Relaxed structures: KMnO4

The outermost plane of O on both faces of a (001) film of KMnO4 was replaced by S or Se. The film has 36 atoms in its cell. They relaxed, at the in-plane lattice that an earlier step gave it.

A (001) film of KMnO4, about 11 Å thick, relaxed in PBEsol:
36
Lattice="9.0462 0 0 0 5.6969 0 0 0 23.5308" pbc="T T F"
O 6.405 1.424 6.534
O 3.799 1.424 6.699
Mn 5.152 1.424 7.523
O 0.693 0.108 7.609
O 0.693 2.74 7.609
K 7.409 4.273 7.636
O 5.211 0.107 8.452
Mn 0.557 1.424 8.512
O 5.211 2.742 8.452
K 2.863 4.273 8.758
O 8.169 1.424 9.222
O 1.716 1.424 9.615
O 7.208 4.273 10.327
O 0.77 4.273 10.587
K 6.138 1.424 11.051
O 3.803 2.966 11.24
O 3.803 5.579 11.24
Mn 8.426 4.273 11.366
Mn 3.903 4.273 12.165
O 8.326 2.966 12.29
O 8.326 5.579 12.29
K 1.615 1.424 12.479
O 5.293 4.273 12.944
O 2.685 4.273 13.204
O 6.239 1.424 13.916
O 3.646 1.424 14.309
K 7.386 4.273 14.773
Mn 5.08 1.424 15.019
O 0.687 0.107 15.079
O 0.687 2.742 15.079
O 5.216 0.108 15.922
O 5.216 2.74 15.922
K 2.886 4.273 15.895
Mn 0.629 1.424 16.008
O 8.322 1.424 16.832
O 1.882 1.424 16.996

A (001) film of KMnO4, about 11 Å thick, relaxed in r2SCAN:
36
Lattice="9.0462 0 0 0 5.6969 0 0 0 23.5308" pbc="T T F"
O 6.349 1.424 6.583
O 3.754 1.424 6.855
O 0.689 0.113 7.6
Mn 5.139 1.424 7.617
O 0.689 2.735 7.6
K 7.412 4.273 7.647
O 5.237 0.112 8.539
Mn 0.577 1.424 8.503
O 5.237 2.736 8.539
K 2.864 4.273 8.75
O 8.211 1.424 9.247
O 1.761 1.424 9.573
O 7.185 4.273 10.35
O 0.746 4.273 10.567
K 6.151 1.424 11.092
O 3.803 2.971 11.244
O 3.803 5.574 11.244
Mn 8.416 4.273 11.365
Mn 3.893 4.273 12.166
O 8.326 2.971 12.287
O 8.326 5.574 12.287
K 1.628 1.424 12.439
O 5.269 4.273 12.964
O 2.662 4.273 13.181
O 6.284 1.424 13.958
O 3.688 1.424 14.284
K 7.387 4.273 14.781
O 0.714 0.112 14.992
Mn 5.1 1.424 15.028
O 0.714 2.736 14.992
O 5.212 0.113 15.931
Mn 0.616 1.424 15.913
O 5.212 2.735 15.931
K 2.889 4.273 15.884
O 8.277 1.424 16.676
O 1.826 1.424 16.948

A (001) film of KMnO4, about 11 Å thick, with S for the outermost O, relaxed in PBEsol:
36
Lattice="9.0462 0 0 0 5.6969 0 0 0 23.4596" pbc="T T F"
S 6.687 1.424 6.052
S 3.43 1.424 6.348
Mn 5.153 1.424 7.374
O 0.768 0.11 7.635
O 0.768 2.738 7.635
K 7.465 4.273 7.693
O 5.234 0.104 8.29
O 5.234 2.744 8.29
Mn 0.578 1.424 8.535
K 2.924 4.273 8.702
O 8.15 1.424 9.16
O 1.67 1.424 9.702
O 7.112 4.273 10.37
O 0.683 4.273 10.467
K 6.126 1.424 10.949
O 3.825 2.967 11.195
O 3.825 5.578 11.195
Mn 8.393 4.273 11.335
Mn 3.87 4.273 12.125
O 8.348 2.967 12.264
O 8.348 5.578 12.264
K 1.603 1.424 12.511
O 5.206 4.273 12.992
O 2.588 4.273 13.09
O 6.193 1.424 13.758
O 3.627 1.424 14.3
K 7.447 4.273 14.758
Mn 5.101 1.424 14.925
O 0.711 0.104 15.17
O 0.711 2.744 15.17
O 5.291 0.11 15.824
O 5.291 2.738 15.824
K 2.942 4.273 15.767
Mn 0.63 1.424 16.086
S 7.953 1.424 17.112
S 2.164 1.424 17.408

A (001) film of KMnO4, about 11 Å thick, with S for the outermost O, relaxed in r2SCAN:
36
Lattice="9.0462 0 0 0 5.6969 0 0 0 23.4596" pbc="T T F"
S 6.717 1.424 6.086
S 3.46 1.424 6.366
Mn 5.177 1.424 7.401
O 0.742 0.116 7.651
O 0.742 2.733 7.651
K 7.483 4.273 7.737
O 5.256 0.111 8.317
O 5.256 2.738 8.317
Mn 0.595 1.424 8.554
K 2.921 4.273 8.695
O 8.203 1.424 9.247
O 1.739 1.424 9.664
O 0.609 4.273 10.428
O 7.043 4.273 10.417
K 6.112 1.424 10.974
O 3.809 2.973 11.196
O 3.809 5.573 11.196
Mn 8.352 4.273 11.337
Mn 3.829 4.273 12.123
O 8.332 2.973 12.264
O 8.332 5.573 12.264
K 1.589 1.424 12.486
O 2.52 4.273 13.042
O 5.132 4.273 13.031
O 6.262 1.424 13.796
O 3.68 1.424 14.213
K 7.444 4.273 14.765
Mn 5.118 1.424 14.905
O 0.733 0.111 15.142
O 0.733 2.738 15.142
K 2.959 4.273 15.723
O 5.266 0.116 15.808
O 5.266 2.733 15.808
Mn 0.654 1.424 16.059
S 7.983 1.424 17.093
S 2.194 1.424 17.374
